Relaxed structures: Ti8N3O

In Ti8N3O, one N atom in 9 (site 1 of 2) was replaced by C, P or Se. All runs used one cell of 36 atoms, in which the atoms and the lattice relaxed.

Ti8N3O (C2/m), relaxed in r2SCAN:
{"group": "C2/m", "cell": {"a": 9.542, "b": 5.967, "c": 7.029, "beta": 132.61}, "sites": [["N", "2b", 0, 0.5, 0], ["N", "4f", 0.25, 0.25, 0.5], ["O", "2a", 0, 0, 0], ["Ti", "4i", 0.0429, 0, 0.3385], ["Ti", "4i", 0.0435, 0.5, 0.3339], ["Ti", "8j", 0.2109, 0.2536, 0.1687]]}

Ti8N3O (C2/m), relaxed in PBEsol:
{"group": "C2/m", "cell": {"a": 9.462, "b": 5.917, "c": 6.938, "beta": 132.02}, "sites": [["N", "2b", 0, 0.5, 0], ["N", "4f", 0.25, 0.25, 0.5], ["O", "2a", 0, 0, 0], ["Ti", "4i", 0.0459, 0.5, 0.3372], ["Ti", "4i", 0.046, 0, 0.3418], ["Ti", "8j", 0.2079, 0.2536, 0.1655]]}

Ti8N3O (C2/m), relaxed in HSE06:
{"group": "C2/m", "cell": {"a": 9.485, "b": 5.936, "c": 6.993, "beta": 132.67}, "sites": [["N", "2b", 0, 0.5, 0], ["N", "4f", 0.25, 0.25, 0.5], ["O", "2a", 0, 0, 0], ["Ti", "4i", 0.0418, 0, 0.3377], ["Ti", "4i", 0.0426, 0.5, 0.3333], ["Ti", "8j", 0.212, 0.2536, 0.1694]]}

C substituting for N (site 1 of 2) in Ti8N3O (C2/m), 1 in 9, relaxed in r2SCAN:
{"group": "C2/m", "cell": {"a": 9.559, "b": 17.972, "c": 7.003, "beta": 132.42}, "sites": [["C", "2b", 0, 0.5, 0], ["N", "4f", 0.25, 0.25, 0.5], ["N", "4g", 0, 0.1669, 0], ["N", "8j", 0.2494, 0.0836, 0.4989], ["O", "2a", 0, 0, 0], ["O", "4g", 0, 0.3331, 0], ["Ti", "4i", 0.2068, 0.5, 0.6642], ["Ti", "4i", 0.2093, 0, 0.6665], ["Ti", "8j", 0.0392, 0.4171, 0.8267], ["Ti", "8j", 0.0398, 0.0847, 0.8289], ["Ti", "8j", 0.0406, 0.2485, 0.828], ["Ti", "8j", 0.2057, 0.1666, 0.6644], ["Ti", "8j", 0.2116, 0.3329, 0.6696]]}

C substituting for N (site 1 of 2) in Ti8N3O (C2/m), 1 in 9, relaxed in PBEsol:
{"group": "C2/m", "cell": {"a": 9.481, "b": 17.74, "c": 6.927, "beta": 131.74}, "sites": [["C", "2b", 0, 0.5, 0], ["N", "4f", 0.25, 0.25, 0.5], ["N", "4g", 0, 0.1668, 0], ["N", "8j", 0.2496, 0.0835, 0.4996], ["O", "2a", 0, 0, 0], ["O", "4g", 0, 0.3331, 0], ["Ti", "4i", 0.0475, 0.5, 0.3419], ["Ti", "4i", 0.0481, 0, 0.3439], ["Ti", "8j", 0.0469, 0.167, 0.3388], ["Ti", "8j", 0.0472, 0.3335, 0.3435], ["Ti", "8j", 0.2058, 0.0846, 0.163], ["Ti", "8j", 0.2072, 0.2485, 0.1638], ["Ti", "8j", 0.208, 0.417, 0.1649]]}

C substituting for N (site 1 of 2) in Ti8N3O (C2/m), 1 in 9, relaxed in HSE06:
{"group": "C2/m", "cell": {"a": 9.501, "b": 17.848, "c": 7.006, "beta": 132.66}, "sites": [["C", "2b", 0, 0.5, 0], ["N", "4f", 0.25, 0.25, 0.5], ["N", "4g", 0, 0.1669, 0], ["N", "8j", 0.2494, 0.0836, 0.499], ["O", "2a", 0, 0, 0], ["O", "4g", 0, 0.333, 0], ["Ti", "4i", 0.0432, 0, 0.3387], ["Ti", "4i", 0.0441, 0.5, 0.3364], ["Ti", "8j", 0.0419, 0.3334, 0.338], ["Ti", "8j", 0.0428, 0.1671, 0.3332], ["Ti", "8j", 0.2104, 0.0846, 0.1687], ["Ti", "8j", 0.2117, 0.4172, 0.1703], ["Ti", "8j", 0.2122, 0.2485, 0.1693]]}

P substituting for N (site 1 of 2) in Ti8N3O (C2/m), 1 in 9, relaxed in r2SCAN:
{"group": "C2/m", "cell": {"a": 9.586, "b": 18.115, "c": 7.099, "beta": 132.45}, "sites": [["N", "4f", 0.25, 0.25, 0.5], ["N", "4g", 0, 0.1671, 0], ["N", "8j", 0.2455, 0.0844, 0.4912], ["O", "2a", 0, 0, 0], ["O", "4g", 0, 0.3313, 0], ["P", "2b", 0, 0.5, 0], ["Ti", "4i", 0.1889, 0, 0.6328], ["Ti", "4i", 0.2112, 0.5, 0.6675], ["Ti", "8j", 0.038, 0.4093, 0.8095], ["Ti", "8j", 0.0425, 0.2474, 0.8299], ["Ti", "8j", 0.0429, 0.0852, 0.8369], ["Ti", "8j", 0.2049, 0.1671, 0.6595], ["Ti", "8j", 0.2133, 0.3314, 0.6701]]}

P substituting for N (site 1 of 2) in Ti8N3O (C2/m), 1 in 9, relaxed in PBEsol:
{"group": "C2/m", "cell": {"a": 9.502, "b": 18.003, "c": 7.048, "beta": 132.34}, "sites": [["N", "4f", 0.25, 0.25, 0.5], ["N", "4g", 0, 0.1672, 0], ["N", "8j", 0.2455, 0.0843, 0.4909], ["O", "2a", 0, 0, 0], ["O", "4g", 0, 0.3314, 0], ["P", "2b", 0, 0.5, 0], ["Ti", "4i", 0.045, 0, 0.3321], ["Ti", "4i", 0.0568, 0.5, 0.3683], ["Ti", "8j", 0.0438, 0.1685, 0.3302], ["Ti", "8j", 0.0471, 0.3332, 0.3407], ["Ti", "8j", 0.2046, 0.0851, 0.1623], ["Ti", "8j", 0.2111, 0.2474, 0.1702], ["Ti", "8j", 0.2284, 0.409, 0.1914]]}

P substituting for N (site 1 of 2) in Ti8N3O (C2/m), 1 in 9, relaxed in HSE06:
{"group": "C2/m", "cell": {"a": 9.525, "b": 18.052, "c": 7.021, "beta": 132.21}, "sites": [["N", "4f", 0.25, 0.25, 0.5], ["N", "4g", 0, 0.1672, 0], ["N", "8j", 0.245, 0.0844, 0.4909], ["O", "2a", 0, 0, 0], ["O", "4g", 0, 0.3315, 0], ["P", "2b", 0, 0.5, 0], ["Ti", "4i", 0.1892, 0, 0.633], ["Ti", "4i", 0.2142, 0.5, 0.6715], ["Ti", "8j", 0.0369, 0.4089, 0.8093], ["Ti", "8j", 0.0425, 0.0855, 0.8355], ["Ti", "8j", 0.0429, 0.2473, 0.8288], ["Ti", "8j", 0.2042, 0.1676, 0.6604], ["Ti", "8j", 0.2138, 0.3312, 0.6721]]}

Se substituting for N (site 1 of 2) in Ti8N3O (C2/m), 1 in 9, relaxed in r2SCAN:
{"group": "C2/m", "cell": {"a": 9.627, "b": 18.103, "c": 7.111, "beta": 132.32}, "sites": [["N", "4f", 0.25, 0.25, 0.5], ["N", "4g", 0, 0.1673, 0], ["N", "8j", 0.2457, 0.0843, 0.4906], ["O", "2a", 0, 0, 0], ["O", "4g", 0, 0.3318, 0], ["Se", "2b", 0, 0.5, 0], ["Ti", "4i", 0.0434, 0, 0.333], ["Ti", "4i", 0.0566, 0.5, 0.3737], ["Ti", "8j", 0.0444, 0.169, 0.3304], ["Ti", "8j", 0.0463, 0.3331, 0.3402], ["Ti", "8j", 0.2053, 0.0855, 0.1619], ["Ti", "8j", 0.2122, 0.2479, 0.1694], ["Ti", "8j", 0.2393, 0.4084, 0.1986]]}

Se substituting for N (site 1 of 2) in Ti8N3O (C2/m), 1 in 9, relaxed in PBEsol:
{"group": "C2/m", "cell": {"a": 9.538, "b": 18.002, "c": 7.061, "beta": 132.2}, "sites": [["N", "4f", 0.25, 0.25, 0.5], ["N", "4g", 0, 0.1674, 0], ["N", "8j", 0.2452, 0.0843, 0.4898], ["O", "2a", 0, 0, 0], ["O", "4g", 0, 0.3319, 0], ["Se", "2b", 0, 0.5, 0], ["Ti", "4i", 0.0445, 0, 0.3316], ["Ti", "4i", 0.0581, 0.5, 0.3751], ["Ti", "8j", 0.045, 0.169, 0.3304], ["Ti", "8j", 0.048, 0.3332, 0.3406], ["Ti", "8j", 0.2037, 0.0853, 0.1611], ["Ti", "8j", 0.2106, 0.2479, 0.1696], ["Ti", "8j", 0.2384, 0.408, 0.1998]]}

Se substituting for N (site 1 of 2) in Ti8N3O (C2/m), 1 in 9, relaxed in HSE06:
{"group": "C2/m", "cell": {"a": 9.569, "b": 18.004, "c": 7.07, "beta": 132.35}, "sites": [["N", "4f", 0.25, 0.25, 0.5], ["N", "4g", 0, 0.1673, 0], ["N", "8j", 0.2461, 0.0843, 0.4908], ["O", "2a", 0, 0, 0], ["O", "4g", 0, 0.332, 0], ["Se", "2b", 0, 0.5, 0], ["Ti", "4i", 0.0423, 0, 0.3329], ["Ti", "4i", 0.0564, 0.5, 0.3731], ["Ti", "8j", 0.0436, 0.1692, 0.3298], ["Ti", "8j", 0.0453, 0.333, 0.3394], ["Ti", "8j", 0.2061, 0.0856, 0.1623], ["Ti", "8j", 0.2134, 0.2479, 0.1697], ["Ti", "8j", 0.2399, 0.4089, 0.1988]]}
